Relaxed structures: HfZr4N5

In HfZr4N5, one N atom in 15 (site 1 of 3) was replaced by C or O. All runs used one cell of 30 atoms, in which the atoms and the lattice relaxed.

HfZr4N5 (C2/m), relaxed in PBEsol (VASP):
{"group": "C2/m", "cell": {"a": 5.557, "b": 3.21, "c": 13.262, "beta": 98.08}, "sites": [["Hf", "2d", 0, 0.5, 0.5], ["N", "2a", 0, 0, 0], ["N", "4i", 0.0998, 0.5, 0.7994], ["N", "4i", 0.1986, 0, 0.5957], ["Zr", "4i", 0.1002, 0, 0.3006], ["Zr", "4i", 0.2003, 0.5, 0.1008]]}

C substituting for N (site 1 of 3) in HfZr4N5 (C2/m), 1 in 15, relaxed in PBEsol (VASP):
{"group": "C2/m", "cell": {"a": 5.567, "b": 9.648, "c": 13.286, "beta": 98.06}, "sites": [["C", "2a", 0, 0, 0], ["Hf", "2d", 0, 0.5, 0.5], ["Hf", "4h", 0, 0.1667, 0.5], ["N", "4g", 0, 0.3333, 0], ["N", "4i", 0.1004, 0.5, 0.7982], ["N", "4i", 0.1991, 0, 0.5954], ["N", "8j", 0.0989, 0.1662, 0.7983], ["N", "8j", 0.1982, 0.333, 0.5955], ["Zr", "4i", 0.1007, 0, 0.3021], ["Zr", "4i", 0.2027, 0.5, 0.1009], ["Zr", "8j", 0.1003, 0.3332, 0.301], ["Zr", "8j", 0.199, 0.1655, 0.1007]]}

O substituting for N (site 1 of 3) in HfZr4N5 (C2/m), 1 in 15, relaxed in PBEsol (VASP):
{"group": "C2/m", "cell": {"a": 5.561, "b": 9.635, "c": 13.261, "beta": 98.09}, "sites": [["Hf", "2d", 0, 0.5, 0.5], ["Hf", "4h", 0, 0.1668, 0.5], ["N", "4g", 0, 0.3332, 0], ["N", "4i", 0.1022, 0.5, 0.7999], ["N", "4i", 0.197, 0, 0.5955], ["N", "8j", 0.0989, 0.1656, 0.7999], ["N", "8j", 0.1992, 0.3341, 0.5954], ["O", "2a", 0, 0, 0], ["Zr", "4i", 0.0999, 0, 0.2988], ["Zr", "4i", 0.1888, 0.5, 0.1027], ["Zr", "8j", 0.1003, 0.3333, 0.3013], ["Zr", "8j", 0.207, 0.1727, 0.1027]]}
